Crystal record: Co3Mo2Al (P4/mmm)

Co3Mo2Al was modelled from Ti3Mo2Al (P4/mmm) by replacing Ti by Co.

Method
Structure relaxed by r2SCAN in our DFT code. Also run on that structure: PBEsol+SOC (VASP). Relaxed separately: the hybrid HSE06 (our DFT code) and PBEsol (our DFT code).

Computing times, on virtual CPUs of a shared AMD EPYC server
Method | k-points | One run
r2SCAN (our DFT code) | 11×11×4 | 33 s on 1 CPU
PBEsol (our DFT code) | 11×11×4 | 22 s on 1 CPU
PBEsol+SOC (VASP) | 11×11×4 | not given
rSCAN (VASP) | 11×11×4 | not given
MGGAC (VASP) | 11×11×4 | not given
HSE06 (our DFT code) | 9×9×3 | 45 s on 2 CPUs
One run is the wall time to compute the 6-atom cell from scratch, at fixed geometry with those k-points, plus any analysis of its bands, orbitals and charges, which differs between methods.

The cell's proportions changed by 35% as it relaxed. The properties listed below are for a state with no moment on Co. HSE06 tends to make a metal's bands too wide and its moments too large, so a GGA is often nearer to measurement. The density of states is a broadened average over interpolated bands, and can be 20% or more from the value at the Fermi level itself.

Properties
Property | r2SCAN | HSE06 | PBEsol | PBEsol+SOC
Formation energy (eV/atom) | −0.072 | 0.176 | −0.210 | n/a
Volume per atom (Å³) | 12.17 | 11.98 | 12.06 | n/a
Bulk modulus (GPa) | 252 | 262 | 252 | n/a
Density of states at E_F (states/eV per atom) | 0.41 | 0.33 | 0.49 | 0.50
Shear modulus (GPa) | 143 | 161 | 138 | n/a
Debye temperature from elasticity (K) | 573 | 606 | 564 | n/a
Highest phonon at Γ (cm⁻¹) | n/a | 388 | 362 | n/a

It has no band gap in r2SCAN, and the states at the Fermi level are mainly Co d and Mo d. It has none in HSE06 either.

Stability
At 0 K, PBEsol finds no imaginary vibration at the zone centre.

Structure
The crystal is tetragonal (P4/mmm). Its primitive cell in fractional coordinates:
a, b, c = 2.668, 2.668, 10.262 Å; α, β, γ = 90°, 90°, 90°
Al 0.5 0.5 0.5
Co 0 0 0
Co 0 0 0.3517
Co 0 0 0.6483
Mo 0.5 0.5 0.1774
Mo 0.5 0.5 0.8226